Relaxed structures: KBSi2O6

A uniaxial stress strained KBSi2O6 along [001]. Positive strain is tensile. The atoms and the rest of the lattice relaxed, so that the only stress is the imposed one.

KBSi2O6 (P212121), relaxed in r2SCAN:
{"group": "P2_12_12_1", "cell": {"a": 4.705, "b": 9.96, "c": 10.445}, "sites": [["B", "4a", 0.2101, 0.2685, 0.3429], ["K", "4a", 0.2003, 0.4668, 0.6888], ["O", "4a", 0.0136, 0.1957, 0.6592], ["O", "4a", 0.0244, 0.6954, 0.528], ["O", "4a", 0.0454, 0.3799, 0.3966], ["O", "4a", 0.1117, 0.245, 0.2109], ["O", "4a", 0.1234, 0.9498, 0.5803], ["O", "4a", 0.1663, 0.143, 0.4149], ["Si", "4a", 0.2134, 0.1085, 0.5651], ["Si", "4a", 0.2339, 0.1984, 0.0757]]}

KBSi2O6 (P212121), relaxed in PBEsol:
{"group": "P2_12_12_1", "cell": {"a": 4.713, "b": 9.968, "c": 10.468}, "sites": [["B", "4a", 0.2088, 0.2681, 0.3428], ["K", "4a", 0.2002, 0.4666, 0.6895], ["O", "4a", 0.0125, 0.1968, 0.6595], ["O", "4a", 0.0246, 0.6943, 0.5285], ["O", "4a", 0.0454, 0.3798, 0.3968], ["O", "4a", 0.1094, 0.2454, 0.211], ["O", "4a", 0.1209, 0.9498, 0.5811], ["O", "4a", 0.164, 0.142, 0.414], ["Si", "4a", 0.2122, 0.109, 0.5649], ["Si", "4a", 0.2339, 0.1984, 0.0758]]}

KBSi2O6 (P212121), -3% uniaxial strain along [001], relaxed in r2SCAN:
{"group": "P2_12_12_1", "cell": {"a": 4.735, "b": 10.011, "c": 10.131}, "sites": [["B", "4a", 0.2068, 0.2704, 0.3416], ["K", "4a", 0.2006, 0.466, 0.685], ["O", "4a", 0.0065, 0.6973, 0.5358], ["O", "4a", 0.0096, 0.1942, 0.6625], ["O", "4a", 0.0442, 0.3815, 0.3979], ["O", "4a", 0.1024, 0.2481, 0.208], ["O", "4a", 0.121, 0.95, 0.5818], ["O", "4a", 0.1646, 0.1444, 0.4132], ["Si", "4a", 0.2118, 0.108, 0.567], ["Si", "4a", 0.2429, 0.1984, 0.0742]]}

KBSi2O6 (P212121), -3% uniaxial strain along [001], relaxed in PBEsol:
{"group": "P2_12_12_1", "cell": {"a": 4.741, "b": 10.018, "c": 10.154}, "sites": [["B", "4a", 0.2053, 0.2701, 0.3416], ["K", "4a", 0.1998, 0.4659, 0.6855], ["O", "4a", 0.0065, 0.6961, 0.5364], ["O", "4a", 0.0083, 0.1953, 0.6628], ["O", "4a", 0.0442, 0.3814, 0.3983], ["O", "4a", 0.0999, 0.2487, 0.208], ["O", "4a", 0.1183, 0.95, 0.5826], ["O", "4a", 0.162, 0.1434, 0.4123], ["Si", "4a", 0.2104, 0.1085, 0.5668], ["Si", "4a", 0.2429, 0.1985, 0.0744]]}

KBSi2O6 (P212121), -1.5% uniaxial strain along [001], relaxed in r2SCAN:
{"group": "P2_12_12_1", "cell": {"a": 4.719, "b": 9.985, "c": 10.287}, "sites": [["B", "4a", 0.2083, 0.2694, 0.3422], ["K", "4a", 0.2003, 0.4664, 0.6868], ["O", "4a", 0.0115, 0.195, 0.661], ["O", "4a", 0.0158, 0.6962, 0.5318], ["O", "4a", 0.0448, 0.3808, 0.3971], ["O", "4a", 0.1066, 0.2464, 0.2096], ["O", "4a", 0.1219, 0.9499, 0.581], ["O", "4a", 0.1653, 0.1438, 0.4142], ["Si", "4a", 0.2125, 0.1082, 0.5662], ["Si", "4a", 0.2382, 0.1983, 0.0749]]}

KBSi2O6 (P212121), -1.5% uniaxial strain along [001], relaxed in PBEsol:
{"group": "P2_12_12_1", "cell": {"a": 4.726, "b": 9.993, "c": 10.311}, "sites": [["B", "4a", 0.2069, 0.269, 0.3422], ["K", "4a", 0.1999, 0.4663, 0.6873], ["O", "4a", 0.0103, 0.196, 0.6613], ["O", "4a", 0.0158, 0.695, 0.5324], ["O", "4a", 0.0448, 0.3807, 0.3975], ["O", "4a", 0.1041, 0.2468, 0.2097], ["O", "4a", 0.1193, 0.9499, 0.5818], ["O", "4a", 0.1628, 0.1428, 0.4133], ["Si", "4a", 0.2111, 0.1087, 0.566], ["Si", "4a", 0.2381, 0.1984, 0.0751]]}

KBSi2O6 (P212121), +1.5% uniaxial strain along [001], relaxed in r2SCAN:
{"group": "P2_12_12_1", "cell": {"a": 4.693, "b": 9.935, "c": 10.601}, "sites": [["B", "4a", 0.2121, 0.2676, 0.3435], ["K", "4a", 0.2003, 0.467, 0.691], ["O", "4a", 0.0157, 0.1965, 0.6572], ["O", "4a", 0.0325, 0.6948, 0.5244], ["O", "4a", 0.0461, 0.3791, 0.3961], ["O", "4a", 0.1175, 0.2439, 0.212], ["O", "4a", 0.1251, 0.9497, 0.5797], ["O", "4a", 0.1675, 0.1421, 0.4154], ["Si", "4a", 0.2146, 0.1087, 0.564], ["Si", "4a", 0.2302, 0.1986, 0.0763]]}

KBSi2O6 (P212121), +1.5% uniaxial strain along [001], relaxed in PBEsol:
{"group": "P2_12_12_1", "cell": {"a": 4.7, "b": 9.944, "c": 10.625}, "sites": [["B", "4a", 0.211, 0.2671, 0.3435], ["K", "4a", 0.2007, 0.4668, 0.6917], ["O", "4a", 0.0148, 0.1975, 0.6575], ["O", "4a", 0.0327, 0.6938, 0.5248], ["O", "4a", 0.0462, 0.3789, 0.3963], ["O", "4a", 0.1155, 0.2443, 0.2121], ["O", "4a", 0.1227, 0.9498, 0.5804], ["O", "4a", 0.1654, 0.1411, 0.4145], ["Si", "4a", 0.2135, 0.1093, 0.5638], ["Si", "4a", 0.2302, 0.1985, 0.0764]]}

KBSi2O6 (P212121), +3% uniaxial strain along [001], relaxed in r2SCAN:
{"group": "P2_12_12_1", "cell": {"a": 4.682, "b": 9.912, "c": 10.757}, "sites": [["B", "4a", 0.2143, 0.2667, 0.3442], ["K", "4a", 0.2006, 0.4671, 0.6934], ["O", "4a", 0.0179, 0.1972, 0.6551], ["O", "4a", 0.0396, 0.6946, 0.5211], ["O", "4a", 0.0467, 0.3781, 0.3957], ["O", "4a", 0.124, 0.2431, 0.2128], ["O", "4a", 0.127, 0.9496, 0.579], ["O", "4a", 0.1689, 0.1412, 0.4158], ["Si", "4a", 0.2159, 0.1089, 0.5628], ["Si", "4a", 0.2271, 0.1988, 0.0769]]}

KBSi2O6 (P212121), +3% uniaxial strain along [001], relaxed in PBEsol:
{"group": "P2_12_12_1", "cell": {"a": 4.689, "b": 9.922, "c": 10.783}, "sites": [["B", "4a", 0.2134, 0.2663, 0.3441], ["K", "4a", 0.2015, 0.4668, 0.6942], ["O", "4a", 0.0173, 0.1983, 0.6554], ["O", "4a", 0.0396, 0.6936, 0.5214], ["O", "4a", 0.047, 0.378, 0.3957], ["O", "4a", 0.1223, 0.2433, 0.213], ["O", "4a", 0.1247, 0.9498, 0.5797], ["O", "4a", 0.1671, 0.1403, 0.4149], ["Si", "4a", 0.2151, 0.1095, 0.5626], ["Si", "4a", 0.2272, 0.1988, 0.077]]}

KBSi2O6 (P212121), +3% uniaxial strain along [001], other dimensions held, relaxed in r2SCAN:
{"group": "P2_12_12_1", "cell": {"a": 4.705, "b": 9.959, "c": 10.757}, "sites": [["B", "4a", 0.2152, 0.2669, 0.3442], ["K", "4a", 0.2023, 0.4664, 0.6937], ["O", "4a", 0.017, 0.1961, 0.6547], ["O", "4a", 0.0383, 0.696, 0.521], ["O", "4a", 0.0458, 0.3773, 0.3951], ["O", "4a", 0.1269, 0.2427, 0.2128], ["O", "4a", 0.1303, 0.9501, 0.5783], ["O", "4a", 0.1712, 0.1418, 0.4158], ["Si", "4a", 0.217, 0.1091, 0.5628], ["Si", "4a", 0.2279, 0.1985, 0.0766]]}

KBSi2O6 (P212121), +3% uniaxial strain along [001], other dimensions held, relaxed in PBEsol:
{"group": "P2_12_12_1", "cell": {"a": 4.713, "b": 9.968, "c": 10.783}, "sites": [["B", "4a", 0.2143, 0.2665, 0.3441], ["K", "4a", 0.2033, 0.466, 0.6945], ["O", "4a", 0.0164, 0.1971, 0.655], ["O", "4a", 0.0386, 0.695, 0.5213], ["O", "4a", 0.0461, 0.3772, 0.3952], ["O", "4a", 0.1251, 0.243, 0.213], ["O", "4a", 0.128, 0.9502, 0.5789], ["O", "4a", 0.1694, 0.1409, 0.415], ["Si", "4a", 0.2161, 0.1096, 0.5626], ["Si", "4a", 0.2279, 0.1985, 0.0767]]}
